Relaxed structures: Al4TeSeS2

In Al4TeSeS2, one S atom in 8 (site 1 of 2) was replaced by P or Cl. All runs used one cell of 32 atoms, in which the atoms and the lattice relaxed.

P substituting for S (site 1 of 2) in Al4TeSeS2 (P3m1), 1 in 8, spin-polarized, relaxed in PBE+D3(BJ) (VASP):
{"group": "P3m1", "cell": {"a": 7.465, "c": 15.929}, "sites": [["Al", "1a", 0, 0, 0.6499], ["Al", "1a", 0, 0, 0.8108], ["Al", "1b", "1/3", "2/3", 0.1825], ["Al", "1b", "1/3", "2/3", 0.3435], ["Al", "3d", 0.0008, 0.5004, 0.8123], ["Al", "3d", 0.3266, 0.1633, 0.3456], ["Al", "3d", 0.3351, 0.1676, 0.1837], ["Al", "3d", 0.5, 0, 0.6517], ["P", "1a", 0, 0, 0.4083], ["S", "1b", "1/3", "2/3", 0.5916], ["S", "3d", 0.3344, 0.1672, 0.5916], ["S", "3d", 0.5002, 0.0004, 0.4013], ["Se", "1a", 0, 0, 0.1105], ["Se", "3d", 0.5, 0, 0.1085], ["Te", "1b", "1/3", "2/3", 0.9056], ["Te", "3d", 0.3326, 0.1663, 0.9044]]}

Cl substituting for S (site 1 of 2) in Al4TeSeS2 (P3m1), 1 in 8, spin-polarized, relaxed in PBE+D3(BJ) (VASP):
{"group": "P3m1", "cell": {"a": 7.465, "c": 16.174}, "sites": [["Al", "1a", 0, 0, 0.6563], ["Al", "1a", 0, 0, 0.8144], ["Al", "1b", "1/3", "2/3", 0.1834], ["Al", "1b", "1/3", "2/3", 0.3425], ["Al", "3d", 0.3389, 0.1694, 0.1809], ["Al", "3d", 0.3823, 0.1912, 0.3361], ["Al", "3d", 0.5006, 0.0012, 0.6558], ["Al", "3d", 0.5011, 0.0023, 0.8138], ["Cl", "1a", 0, 0, 0.3912], ["S", "1b", "1/3", "2/3", 0.5964], ["S", "3d", 0.0042, 0.5021, 0.4062], ["S", "3d", 0.3325, 0.1662, 0.5951], ["Se", "1a", 0, 0, 0.1119], ["Se", "3d", 0.0031, 0.5016, 0.1086], ["Te", "1b", "1/3", "2/3", 0.9019], ["Te", "3d", 0.3332, 0.1666, 0.9042]]}
